Al7PSb6 (I-4m2)

The starting structure is that of AlSb (F-43m), with 1/7 of the Sb replaced by P in one ordered arrangement.

Our DFT code relaxed the cell in r2SCAN, with our DFT code's soft PAW datasets, plane waves to 500 eV, Gaussian smearing of 0.02 eV. That geometry also served for the hybrid HSE06 (VASP).

Computing times, on virtual CPUs of a shared AMD EPYC server
Method | k-points | One run
r2SCAN (our DFT code) | 6×6×6 | 2.1 min on 1 CPU
r2SCAN+D4 (our DFT code) | 6×6×6 | 72 s on 1 CPU
HSE06 (VASP) | 3×3×3 | not given
HSEsol (our DFT code) | 3×3×3 | 48 s on 2 CPUs
One run is the wall time to compute the 14-atom cell from scratch, at fixed geometry with those k-points, plus any analysis of its bands, orbitals and charges, which differs between methods.

Spin-orbit coupling is left out of the properties listed below, though the crystal holds Sb. The formation energy's elemental references include orthorhombic P. For the thermal conductivity, force constants were fitted to randomly displaced supercells, with k-meshes of their own, for the phonons' Boltzmann equation with three-phonon, four-phonon and isotope scattering. The crystal is perfect, ordered and at its 0 K volume, and conduction and scattering by electrons are left out. With r2SCAN or PBEsol, half of about 90 measured crystals came within a fifth and nine in ten within a factor of 2, not counting the softest and most anharmonic, for which no value is given. A random alloy can conduct several times less than an ordered one, and tens of times less if its masses differ widely. A learned potential lacks long-range dipole forces, and is typically 10 to 25% from DFT.

data_Al7PSb6
_symmetry_space_group_name_H-M 'I-4m2'
_symmetry_Int_Tables_number 119
_cell_length_a 4.3
_cell_length_b 4.3
_cell_length_c 42.449
_cell_angle_alpha 90
_cell_angle_beta 90
_cell_angle_gamma 90
loop_
_atom_site_label
_atom_site_fract_x
_atom_site_fract_y
_atom_site_fract_z
Al1 0 0 0.4262
Al2 0 0 0
Al3 0 0 0.1475
Al4 0 0 0.2791
P1 0.5 0 0.25
Sb1 0 0.5 0.0369
Sb2 0.5 0 0.1106
Sb3 0 0.5 0.1843

At 0 K, r2SCAN finds no imaginary vibration at the zone centre.

Method | Band gap (eV) | Formation energy (eV/atom) | Volume per atom (Å³) | Mean lattice thermal conductivity at 300 K (W/(m K))
r2SCAN | 1.18 | −0.303 | 28.03 | 29.8
HSE06 | 1.48 | n/a | n/a | n/a

In r2SCAN the gap is direct; the valence edge is mainly Sb p. SOGGA11 typically makes a semiconductor's gap 1.0 eV too narrow. SOGGA11 in the program VASP disagrees on the band gap, giving 0.50 eV. The machine-learned potential PET-OMAD-S disagrees on the mean lattice thermal conductivity at 300 K, giving 20.6 W/(m K).